Relaxed structures: Al2AsSb

A uniaxial stress strained Al2AsSb along [110]. Positive strain is tensile. Indices refer to the conventional cell of the ordered crystal (P-4m2). The atoms and the rest of the lattice relaxed, so that the only stress is the imposed one.

Al2AsSb (P-4m2), relaxed in PBEsol+D3(BJ) (GPAW):
{"group": "P-4m2", "cell": {"a": 4.145, "c": 5.862}, "sites": [["Al", "2g", 0, 0.5, 0.2689], ["As", "1c", 0.5, 0.5, 0.5], ["Sb", "1a", 0, 0, 0]]}

Al2AsSb (P-4m2), relaxed in GAM (VASP):
{"group": "P-4m2", "cell": {"a": 4.258, "c": 6.033}, "sites": [["Al", "2g", 0, 0.5, 0.2679], ["As", "1c", 0.5, 0.5, 0.5], ["Sb", "1a", 0, 0, 0]]}

Al2AsSb (P-4m2), relaxed in MS2 (GPAW):
{"group": "P-4m2", "cell": {"a": 4.187, "c": 5.932}, "sites": [["Al", "2g", 0, 0.5, 0.2686], ["As", "1c", 0.5, 0.5, 0.5], ["Sb", "1a", 0, 0, 0]]}

Al2AsSb (P-4m2), -0.5% uniaxial strain along [110], relaxed in r2SCAN (VASP):
{"group": "C222", "cell": {"a": 5.899, "b": 5.938, "c": 5.945}, "sites": [["Al", "4k", 0.25, 0.25, 0.2693], ["As", "2c", 0, 0.5, 0.5], ["Sb", "2a", 0, 0, 0]]}

Al2AsSb (P-4m2), -0.5% uniaxial strain along [110], relaxed in PBEsol (Quantum ESPRESSO):
{"group": "C222", "cell": {"a": 5.886, "b": 5.926, "c": 5.926}, "sites": [["Al", "4k", 0.25, 0.25, 0.269], ["As", "2c", 0, 0.5, 0.5], ["Sb", "2a", 0, 0, 0]]}

Al2AsSb (P-4m2), -0.5% uniaxial strain along [110], relaxed in PBEsol+D3(BJ) (GPAW):
{"group": "C222", "cell": {"a": 5.833, "b": 5.872, "c": 5.872}, "sites": [["Al", "4k", 0.25, 0.25, 0.2689], ["As", "2c", 0, 0.5, 0.5], ["Sb", "2a", 0, 0, 0]]}

Al2AsSb (P-4m2), -0.5% uniaxial strain along [110], relaxed in GAM (VASP):
{"group": "C222", "cell": {"a": 5.991, "b": 6.031, "c": 6.042}, "sites": [["Al", "4k", 0.25, 0.25, 0.2679], ["As", "2c", 0, 0.5, 0.5], ["Sb", "2a", 0, 0, 0]]}

Al2AsSb (P-4m2), -0.5% uniaxial strain along [110], relaxed in MS2 (GPAW):
{"group": "C222", "cell": {"a": 5.892, "b": 5.931, "c": 5.942}, "sites": [["Al", "4k", 0.25, 0.25, 0.2686], ["As", "2c", 0, 0.5, 0.5], ["Sb", "2a", 0, 0, 0]]}

Al2AsSb (P-4m2), -0.5% uniaxial strain along [110], relaxed in HSE06 (VASP):
{"group": "C222", "cell": {"a": 5.891, "b": 5.93, "c": 5.94}, "sites": [["Al", "4k", 0.25, 0.25, 0.2689], ["As", "2c", 0, 0.5, 0.5], ["Sb", "2a", 0, 0, 0]]}

Al2AsSb (P-4m2), -1% uniaxial strain along [110], relaxed in r2SCAN (VASP):
{"group": "C222", "cell": {"a": 5.869, "b": 5.948, "c": 5.955}, "sites": [["Al", "4k", 0.25, 0.25, 0.2693], ["As", "2c", 0, 0.5, 0.5], ["Sb", "2a", 0, 0, 0]]}

Al2AsSb (P-4m2), -1% uniaxial strain along [110], relaxed in PBEsol+D3(BJ) (GPAW):
{"group": "C222", "cell": {"a": 5.804, "b": 5.883, "c": 5.882}, "sites": [["Al", "4k", 0.25, 0.25, 0.2689], ["As", "2c", 0, 0.5, 0.5], ["Sb", "2a", 0, 0, 0]]}

Al2AsSb (P-4m2), -1% uniaxial strain along [110], relaxed in GAM (VASP):
{"group": "C222", "cell": {"a": 5.961, "b": 6.04, "c": 6.051}, "sites": [["Al", "4k", 0.25, 0.25, 0.268], ["As", "2c", 0, 0.5, 0.5], ["Sb", "2a", 0, 0, 0]]}

Al2AsSb (P-4m2), -1% uniaxial strain along [110], relaxed in MS2 (GPAW):
{"group": "C222", "cell": {"a": 5.862, "b": 5.941, "c": 5.952}, "sites": [["Al", "4k", 0.25, 0.25, 0.2686], ["As", "2c", 0, 0.5, 0.5], ["Sb", "2a", 0, 0, 0]]}

Al2AsSb (P-4m2), -1% uniaxial strain along [110], relaxed in HSE06 (VASP):
{"group": "C222", "cell": {"a": 5.861, "b": 5.939, "c": 5.949}, "sites": [["Al", "4k", 0.25, 0.25, 0.2689], ["As", "2c", 0, 0.5, 0.5], ["Sb", "2a", 0, 0, 0]]}

Al2AsSb (P-4m2), -1.5% uniaxial strain along [110], relaxed in r2SCAN (VASP):
{"group": "C222", "cell": {"a": 5.84, "b": 5.957, "c": 5.965}, "sites": [["Al", "4k", 0.25, 0.25, 0.2693], ["As", "2c", 0, 0.5, 0.5], ["Sb", "2a", 0, 0, 0]]}

Al2AsSb (P-4m2), -1.5% uniaxial strain along [110], relaxed in PBEsol (Quantum ESPRESSO):
{"group": "C222", "cell": {"a": 5.827, "b": 5.946, "c": 5.947}, "sites": [["Al", "4k", 0.25, 0.25, 0.269], ["As", "2c", 0, 0.5, 0.5], ["Sb", "2a", 0, 0, 0]]}

Al2AsSb (P-4m2), -1.5% uniaxial strain along [110], relaxed in PBEsol+D3(BJ) (GPAW):
{"group": "C222", "cell": {"a": 5.775, "b": 5.893, "c": 5.893}, "sites": [["Al", "4k", 0.25, 0.25, 0.2689], ["As", "2c", 0, 0.5, 0.5], ["Sb", "2a", 0, 0, 0]]}

Al2AsSb (P-4m2), -1.5% uniaxial strain along [110], relaxed in GAM (VASP):
{"group": "C222", "cell": {"a": 5.931, "b": 6.049, "c": 6.058}, "sites": [["Al", "4k", 0.25, 0.25, 0.268], ["As", "2c", 0, 0.5, 0.5], ["Sb", "2a", 0, 0, 0]]}

Al2AsSb (P-4m2), -1.5% uniaxial strain along [110], relaxed in MS2 (GPAW):
{"group": "C222", "cell": {"a": 5.833, "b": 5.951, "c": 5.962}, "sites": [["Al", "4k", 0.25, 0.25, 0.2686], ["As", "2c", 0, 0.5, 0.5], ["Sb", "2a", 0, 0, 0]]}

Al2AsSb (P-4m2), -1.5% uniaxial strain along [110], relaxed in HSE06 (VASP):
{"group": "C222", "cell": {"a": 5.831, "b": 5.949, "c": 5.959}, "sites": [["Al", "4k", 0.25, 0.25, 0.2689], ["As", "2c", 0, 0.5, 0.5], ["Sb", "2a", 0, 0, 0]]}

Al2AsSb (P-4m2), -1.5% uniaxial strain along [110], other dimensions held, relaxed in r2SCAN (VASP):
{"group": "C222", "cell": {"a": 5.84, "b": 5.929, "c": 5.936}, "sites": [["Al", "4k", 0.25, 0.25, 0.2695], ["As", "2c", 0, 0.5, 0.5], ["Sb", "2a", 0, 0, 0]]}

Al2AsSb (P-4m2), -1.5% uniaxial strain along [110], other dimensions held, relaxed in PBEsol (Quantum ESPRESSO):
{"group": "C222", "cell": {"a": 5.827, "b": 5.916, "c": 5.916}, "sites": [["Al", "4k", 0.25, 0.25, 0.2692], ["As", "2c", 0, 0.5, 0.5], ["Sb", "2a", 0, 0, 0]]}

Al2AsSb (P-4m2), -1.5% uniaxial strain along [110], other dimensions held, relaxed in PBEsol+D3(BJ) (GPAW):
{"group": "C222", "cell": {"a": 5.775, "b": 5.862, "c": 5.862}, "sites": [["Al", "4k", 0.25, 0.25, 0.269], ["As", "2c", 0, 0.5, 0.5], ["Sb", "2a", 0, 0, 0]]}

Al2AsSb (P-4m2), -1.5% uniaxial strain along [110], other dimensions held, relaxed in GAM (VASP):
{"group": "C222", "cell": {"a": 5.931, "b": 6.021, "c": 6.032}, "sites": [["Al", "4k", 0.25, 0.25, 0.2681], ["As", "2c", 0, 0.5, 0.5], ["Sb", "2a", 0, 0, 0]]}

Al2AsSb (P-4m2), -1.5% uniaxial strain along [110], other dimensions held, relaxed in MS2 (GPAW):
{"group": "C222", "cell": {"a": 5.833, "b": 5.922, "c": 5.932}, "sites": [["Al", "4k", 0.25, 0.25, 0.2687], ["As", "2c", 0, 0.5, 0.5], ["Sb", "2a", 0, 0, 0]]}

Al2AsSb (P-4m2), -1.5% uniaxial strain along [110], other dimensions held, relaxed in HSE06 (VASP):
{"group": "C222", "cell": {"a": 5.831, "b": 5.92, "c": 5.93}, "sites": [["Al", "4k", 0.25, 0.25, 0.2691], ["As", "2c", 0, 0.5, 0.5], ["Sb", "2a", 0, 0, 0]]}
